Crystal record: NiAu5Sn6 (R-3)

NiAu5Sn6 was derived from AuSn (P63/mmc) by replacing 16.7% of the Au by Ni in an ordered pattern.

Structure relaxed by r2SCAN in a DFT program. Relaxed separately: PBEsol and the machine-learned potential PET-OMat-S.

Computing times, on virtual CPUs of a shared AMD EPYC server
Method | k-points | One run
r2SCAN | 6×6×6 | 2.3 min on 1 CPU
PBEsol | 6×6×6 | 72 s on 1 CPU
r2SCAN+rVV10 | 6×6×6 | 87 s on 1 CPU
PET-OMat-S | n/a | under 1 s on 1 CPU
PBEsol+DMFT (w2dynamics) | 6×6×6 | not given
One run is the wall time to compute the 12-atom cell from scratch, at fixed geometry with those k-points, plus any analysis of its bands, orbitals and charges, which differs between methods. DMFT's k-points and times are for primitive cells, which can have fewer atoms, and one run covers its bands and all the iterations of its loop.

The properties listed below are for a state with no moment on Ni. The density of states is a broadened average over interpolated bands, and can be 20% or more from the value at the Fermi level itself.

Property | r2SCAN | PBEsol | PET-OMat-S
Formation energy (eV/atom) | −0.135 | −0.215 | −0.195
Volume per atom (Å³) | 21.88 | 21.50 | 22.67
Bulk modulus (GPa) | n/a | 94 | 77
Density of states within 0.4 eV of E_F (states/eV per atom) | 0.36 | 0.38 | n/a

It has no band gap in r2SCAN. Dynamical mean-field theory (PBEsol+DMFT in w2dynamics; U = 8.5 eV and J = 0.93 eV on Ni d) describes the paramagnet at 600 K. Such results depend on U and J. The paramagnet is a Fermi liquid. It has a mass enhancement of 1.0 and no large unscreened d moment.

At 0 K, r2SCAN finds no imaginary vibration at the zone centre.

data_NiAu5Sn6
_symmetry_space_group_name_H-M 'R-3'
_symmetry_Int_Tables_number 148
_cell_length_a 7.408
_cell_length_b 7.408
_cell_length_c 16.577
_cell_angle_alpha 90
_cell_angle_beta 90
_cell_angle_gamma 120
loop_
_atom_site_label
_atom_site_fract_x
_atom_site_fract_y
_atom_site_fract_z
Sn1 0.0011 0.3171 0.0768
Ni1 0 0 0
Au1 0 0 0.3329
Au2 0 0 0.1659
Au3 0 0 0.5